Relaxed structures: CaZn2

In CaZn2, every Zn atom was replaced by Li, Ga or Cd. Each began in the structure of CaZn2, and the atoms and the lattice relaxed within its symmetry.

CaZn2 (Imma), relaxed in WC (SIESTA):
{"group": "Imma", "cell": {"a": 4.516, "b": 7.237, "c": 7.369}, "sites": [["Ca", "4e", 0, 0.25, 0.5532], ["Zn", "8h", 0, 0.0642, 0.1639]]}

CaLi2 (Imma), relaxed in PBEsol (VASP):
{"group": "Imma", "cell": {"a": 4.886, "b": 7.798, "c": 8.575}, "sites": [["Ca", "4e", 0, 0.25, 0.5625], ["Li", "8h", 0, 0.0661, 0.1618]]}

CaLi2 (Imma), relaxed in WC (SIESTA):
{"group": "Imma", "cell": {"a": 4.949, "b": 7.759, "c": 8.509}, "sites": [["Ca", "4e", 0, 0.25, 0.5609], ["Li", "8h", 0, 0.0646, 0.1624]]}

CaGa2 (Imma), relaxed in PBEsol (VASP) (doubtful):
{"group": "Imma", "cell": {"a": 4.485, "b": 7.269, "c": 7.557}, "sites": [["Ca", "4e", 0, 0.25, 0.5438], ["Ga", "8h", 0, 0.0605, 0.1616]]}

CaGa2 (Imma), relaxed in WC (SIESTA):
{"group": "Imma", "cell": {"a": 4.494, "b": 7.251, "c": 7.598}, "sites": [["Ca", "4e", 0, 0.25, 0.544], ["Ga", "8h", 0, 0.0598, 0.1617]]}

CaCd2 (Imma), relaxed in PBEsol (VASP) (doubtful):
{"group": "Imma", "cell": {"a": 4.897, "b": 7.409, "c": 8.356}, "sites": [["Ca", "4e", 0, 0.25, 0.5394], ["Cd", "8h", 0, 0.0456, 0.1648]]}

CaCd2 (Imma), relaxed in WC (SIESTA):
{"group": "Imma", "cell": {"a": 4.902, "b": 7.28, "c": 8.409}, "sites": [["Ca", "4e", 0, 0.25, 0.5344], ["Cd", "8h", 0, 0.0407, 0.1651]]}

CaCd2 (Imma), held on the lattice of CaZn2, relaxed in PBEsol (VASP):
{"group": "Imma", "cell": {"a": 4.512, "b": 7.242, "c": 7.401}, "sites": [["Ca", "4e", 0, 0.25, 0.5588], ["Cd", "8h", 0, 0.0594, 0.1637]]}

CaCd2 (Imma), held on the lattice of CaZn2, relaxed in WC (SIESTA):
{"group": "Imma", "cell": {"a": 4.517, "b": 7.238, "c": 7.367}, "sites": [["Ca", "4e", 0, 0.25, 0.5593], ["Cd", "8h", 0, 0.06, 0.164]]}
